Relaxed structures: Fe4PtMn4

In Fe4PtMn4, every Pt atom was replaced by Co or Pd. Each began in the structure of Fe4PtMn4, and the atoms and the lattice relaxed within its symmetry.

Fe4PtMn4 (I4/mmm), spin-polarized, relaxed in r2SCAN (VASP):
{"group": "I4/mmm", "cell": {"a": 8.084, "c": 3.847}, "sites": [["Fe", "8h", 0.1706, 0.1706, 0.5], ["Mn", "8i", 0, 0.3225, 0], ["Pt", "2a", 0, 0, 0]]}

Fe4PtMn4 (I4/mmm), spin-polarized, relaxed in PBEsol (GPAW):
{"group": "I4/mmm", "cell": {"a": 7.493, "c": 3.521}, "sites": [["Fe", "8h", 0.1744, 0.1744, 0.5], ["Mn", "8i", 0, 0.3426, 0], ["Pt", "2a", 0, 0, 0]]}

Fe4CoMn4 (I4/mmm), relaxed in r2SCAN (VASP):
{"group": "I4/mmm", "cell": {"a": 7.295, "c": 3.431}, "sites": [["Co", "2a", 0, 0, 0], ["Fe", "8h", 0.1666, 0.1666, 0.5], ["Mn", "8i", 0, 0.3314, 0]]}

Fe4CoMn4 (I4/mmm), relaxed in PBEsol (GPAW):
{"group": "I4/mmm", "cell": {"a": 7.301, "c": 3.434}, "sites": [["Co", "2a", 0, 0, 0], ["Fe", "8h", 0.1667, 0.1667, 0.5], ["Mn", "8i", 0, 0.3318, 0]]}

Fe4PdMn4 (I4/mmm), spin-polarized, relaxed in PBEsol (GPAW) (doubtful):
{"group": "I4/mmm", "cell": {"a": 7.481, "c": 3.516}, "sites": [["Fe", "8h", 0.1748, 0.1748, 0.5], ["Mn", "8i", 0, 0.3427, 0], ["Pd", "2a", 0, 0, 0]]}
